Relaxed structures: ScIn2CrS6

One point defect at a time was put into ScIn2CrS6: Cr-on-Sc antisite; Sc-on-In antisite (site 1 of 2); Li interstitial. The perfect cell has 40 atoms. Its lattice was held, and the atoms relaxed.

ScIn2CrS6 (R3), spin-polarized, relaxed in r2SCAN:
{"group": "R3", "cell": {"a": 6.422, "c": 17.281}, "sites": [["Cr", "3a", 0, 0, 0.5035], ["In", "3a", 0, 0, 0.2004], ["In", "3a", 0, 0, 0.7066], ["S", "9b", 0.0037, 0.6345, 0.762], ["S", "9b", 0.0156, 0.3033, 0.5915], ["Sc", "3a", 0, 0, 0.9997]]}

ScIn2CrS6 (R3), spin-polarized, relaxed in PBEsol:
{"group": "R3", "cell": {"a": 6.366, "c": 17.046}, "sites": [["Cr", "3a", 0, 0, 0.4967], ["In", "3a", 0, 0, 0.2918], ["In", "3a", 0, 0, 0.7981], ["S", "9b", 0.001, 0.6284, 0.2383], ["S", "9b", 0.0502, 0.3637, 0.0761], ["Sc", "3a", 0, 0, 0.9995]]}

ScIn2CrS6 (R3), spin-polarized, relaxed in r2SCAN+rVV10:
{"group": "R3", "cell": {"a": 6.403, "c": 17.199}, "sites": [["Cr", "3a", 0, 0, 0.5035], ["In", "3a", 0, 0, 0.2007], ["In", "3a", 0, 0, 0.7068], ["S", "9b", 0.0029, 0.6337, 0.7619], ["S", "9b", 0.0162, 0.3038, 0.5914], ["Sc", "3a", 0, 0, 0.9998]]}

A neutral Cr-on-Sc antisite in ScIn2CrS6 (R3), 40-atom cell, spin-polarized, relaxed in r2SCAN:
{"group": "R3", "cell": {"a": 12.845, "c": 17.281}, "sites": [["Cr", "3a", 0, 0, 0.5029], ["Cr", "3a", 0, 0, 0.9997], ["Cr", "9b", 0.0014, 0.5009, 0.5028], ["In", "3a", 0, 0, 0.2002], ["In", "3a", 0, 0, 0.7052], ["In", "9b", 0.0016, 0.5014, 0.7064], ["In", "9b", 0.1679, 0.8317, 0.535], ["S", "9b", 0.017, 0.169, 0.4285], ["S", "9b", 0.0199, 0.67, 0.4301], ["S", "9b", 0.0229, 0.8467, 0.9288], ["S", "9b", 0.0231, 0.3428, 0.923], ["S", "9b", 0.1509, 0.4826, 0.4286], ["S", "9b", 0.1518, 0.1448, 0.5912], ["S", "9b", 0.158, 0.6826, 0.9249], ["S", "9b", 0.159, 0.0159, 0.0926], ["Sc", "9b", 0.0005, 0.4998, 0.9997]]}

A neutral Cr-on-Sc antisite in ScIn2CrS6 (R3), 40-atom cell, spin-polarized, relaxed in PBEsol:
{"group": "R3", "cell": {"a": 12.732, "c": 17.046}, "sites": [["Cr", "3a", 0, 0, 0.5027], ["Cr", "3a", 0, 0, 0.9985], ["Cr", "9b", 0.0012, 0.5005, 0.5022], ["In", "3a", 0, 0, 0.2022], ["In", "3a", 0, 0, 0.7065], ["In", "9b", 0.0014, 0.5007, 0.7084], ["In", "9b", 0.1678, 0.831, 0.5364], ["S", "9b", 0.0005, 0.1859, 0.7614], ["S", "9b", 0.0186, 0.1668, 0.4284], ["S", "9b", 0.0211, 0.6677, 0.4299], ["S", "9b", 0.0251, 0.345, 0.9217], ["S", "9b", 0.0257, 0.8497, 0.9288], ["S", "9b", 0.1517, 0.1428, 0.5903], ["S", "9b", 0.1561, 0.6833, 0.9243], ["S", "9b", 0.1595, 0.0187, 0.0923], ["Sc", "9b", 0.0006, 0.4999, 0.0002]]}

A neutral Cr-on-Sc antisite in ScIn2CrS6 (R3), 40-atom cell, spin-polarized, relaxed in r2SCAN+rVV10:
{"group": "R3", "cell": {"a": 12.806, "c": 17.199}, "sites": [["Cr", "3a", 0, 0, 0.5029], ["Cr", "3a", 0, 0, 0.9996], ["Cr", "9b", 0.0013, 0.5008, 0.5027], ["In", "3a", 0, 0, 0.2006], ["In", "3a", 0, 0, 0.7055], ["In", "9b", 0.0016, 0.5012, 0.7067], ["In", "9b", 0.1679, 0.8316, 0.5353], ["S", "9b", 0.017, 0.1686, 0.4285], ["S", "9b", 0.0197, 0.6696, 0.43], ["S", "9b", 0.023, 0.8471, 0.9287], ["S", "9b", 0.0231, 0.3431, 0.9229], ["S", "9b", 0.1505, 0.4826, 0.4284], ["S", "9b", 0.152, 0.1448, 0.5912], ["S", "9b", 0.1578, 0.6824, 0.9248], ["S", "9b", 0.1594, 0.0164, 0.0924], ["Sc", "9b", 0.0005, 0.4999, 0.9997]]}

A neutral Sc-on-In antisite (site 1 of 2) in ScIn2CrS6 (R3), 40-atom cell, spin-polarized, relaxed in r2SCAN:
{"group": "R3", "cell": {"a": 12.845, "c": 17.281}, "sites": [["Cr", "3a", 0, 0, 0.5043], ["Cr", "9b", 0.1678, 0.8318, 0.8372], ["In", "3a", 0, 0, 0.7077], ["In", "9b", 0.0002, 0.4995, 0.2006], ["In", "9b", 0.1668, 0.3336, 0.0392], ["S", "9b", 0.0169, 0.6684, 0.4291], ["S", "9b", 0.0175, 0.1687, 0.4297], ["S", "9b", 0.0233, 0.8407, 0.9244], ["S", "9b", 0.0233, 0.3414, 0.9255], ["S", "9b", 0.1496, 0.4813, 0.4289], ["S", "9b", 0.1516, 0.1441, 0.5922], ["S", "9b", 0.1623, 0.6806, 0.9246], ["S", "9b", 0.1627, 0.0155, 0.0953], ["Sc", "3a", 0, 0, 0.1939], ["Sc", "3a", 0, 0, 0.997], ["Sc", "9b", 0.0012, 0.5018, 0.9998]]}

A neutral Sc-on-In antisite (site 1 of 2) in ScIn2CrS6 (R3), 40-atom cell, spin-polarized, relaxed in PBEsol:
{"group": "R3", "cell": {"a": 12.732, "c": 17.046}, "sites": [["Cr", "3a", 0, 0, 0.5045], ["Cr", "9b", 0.1684, 0.8311, 0.8369], ["In", "3a", 0, 0, 0.7099], ["In", "9b", 0.0001, 0.4992, 0.2023], ["In", "9b", 0.1669, 0.833, 0.0406], ["S", "9b", 0.0007, 0.6853, 0.7623], ["S", "9b", 0.001, 0.1877, 0.7621], ["S", "9b", 0.0185, 0.1663, 0.4298], ["S", "9b", 0.0259, 0.344, 0.9247], ["S", "9b", 0.026, 0.8426, 0.9232], ["S", "9b", 0.1514, 0.1419, 0.5917], ["S", "9b", 0.1608, 0.6799, 0.9236], ["S", "9b", 0.1641, 0.0185, 0.0946], ["Sc", "3a", 0, 0, 0.1941], ["Sc", "3a", 0, 0, 0.9967], ["Sc", "9b", 0.0012, 0.5021, 0.0009]]}

A neutral Sc-on-In antisite (site 1 of 2) in ScIn2CrS6 (R3), 40-atom cell, spin-polarized, relaxed in r2SCAN+rVV10:
{"group": "R3", "cell": {"a": 12.806, "c": 17.199}, "sites": [["Cr", "3a", 0, 0, 0.5043], ["Cr", "9b", 0.1679, 0.8318, 0.8371], ["In", "3a", 0, 0, 0.7081], ["In", "9b", 0.0002, 0.4996, 0.201], ["In", "9b", 0.1668, 0.3336, 0.0394], ["S", "9b", 0.0169, 0.6679, 0.429], ["S", "9b", 0.0174, 0.1683, 0.4297], ["S", "9b", 0.0233, 0.3417, 0.9254], ["S", "9b", 0.0234, 0.8409, 0.9243], ["S", "9b", 0.1492, 0.4813, 0.4288], ["S", "9b", 0.1519, 0.1441, 0.5922], ["S", "9b", 0.1621, 0.6804, 0.9246], ["S", "9b", 0.1631, 0.0159, 0.0951], ["Sc", "3a", 0, 0, 0.194], ["Sc", "3a", 0, 0, 0.9969], ["Sc", "9b", 0.0012, 0.5018, 0.9999]]}

A neutral Li interstitial in ScIn2CrS6 (R3), 40-atom cell, spin-polarized, relaxed in r2SCAN:
{"group": "R3", "cell": {"a": 12.845, "c": 17.281}, "sites": [["Cr", "3a", 0, 0, 0.0142], ["Cr", "9b", 0.1673, 0.3353, 0.3401], ["In", "3a", 0, 0, 0.2137], ["In", "3a", 0, 0, 0.6875], ["In", "9b", 0.0003, 0.5009, 0.2083], ["In", "9b", 0.167, 0.334, 0.0396], ["Li", "3a", 0, 0, 0.8508], ["S", "9b", 0.0144, 0.1665, 0.9342], ["S", "9b", 0.0168, 0.6707, 0.9336], ["S", "9b", 0.0226, 0.3437, 0.4284], ["S", "9b", 0.0247, 0.8407, 0.428], ["S", "9b", 0.151, 0.4805, 0.9342], ["S", "9b", 0.1517, 0.1463, 0.0991], ["S", "9b", 0.1642, 0.6786, 0.4288], ["S", "9b", 0.1679, 0.0189, 0.5934], ["Sc", "3a", 0, 0, 0.4983], ["Sc", "9b", 0.0006, 0.5008, 0.505]]}

A neutral Li interstitial in ScIn2CrS6 (R3), 40-atom cell, spin-polarized, relaxed in PBEsol:
{"group": "R3", "cell": {"a": 12.732, "c": 17.046}, "sites": [["Cr", "3a", 0, 0, 0.0132], ["Cr", "9b", 0.1677, 0.3356, 0.3402], ["In", "3a", 0, 0, 0.2166], ["In", "3a", 0, 0, 0.6872], ["In", "9b", 0.0004, 0.5013, 0.2119], ["In", "9b", 0.167, 0.3347, 0.0422], ["Li", "3a", 0, 0, 0.8493], ["S", "9b", 0.0008, 0.1885, 0.2671], ["S", "9b", 0.0164, 0.164, 0.935], ["S", "9b", 0.0192, 0.6667, 0.9336], ["S", "9b", 0.0272, 0.3473, 0.4268], ["S", "9b", 0.0284, 0.8439, 0.4267], ["S", "9b", 0.1514, 0.1427, 0.0975], ["S", "9b", 0.1613, 0.679, 0.4273], ["S", "9b", 0.1726, 0.0251, 0.5923], ["Sc", "3a", 0, 0, 0.4988], ["Sc", "9b", 0.0007, 0.5008, 0.5056]]}

A neutral Li interstitial in ScIn2CrS6 (R3), 40-atom cell, spin-polarized, relaxed in r2SCAN+rVV10:
{"group": "R3", "cell": {"a": 12.806, "c": 17.199}, "sites": [["Cr", "3a", 0, 0, 0.0143], ["Cr", "9b", 0.1675, 0.3355, 0.3401], ["In", "3a", 0, 0, 0.2141], ["In", "3a", 0, 0, 0.6871], ["In", "9b", 0.0003, 0.5008, 0.2085], ["In", "9b", 0.1668, 0.334, 0.04], ["Li", "3a", 0, 0, 0.8505], ["S", "9b", 0.0144, 0.1663, 0.9345], ["S", "9b", 0.0166, 0.6704, 0.9337], ["S", "9b", 0.0229, 0.3442, 0.4283], ["S", "9b", 0.0248, 0.8409, 0.4279], ["S", "9b", 0.1505, 0.4805, 0.9342], ["S", "9b", 0.152, 0.1464, 0.0993], ["S", "9b", 0.1641, 0.6783, 0.4286], ["S", "9b", 0.1686, 0.0196, 0.5929], ["Sc", "3a", 0, 0, 0.4981], ["Sc", "9b", 0.0008, 0.501, 0.5051]]}
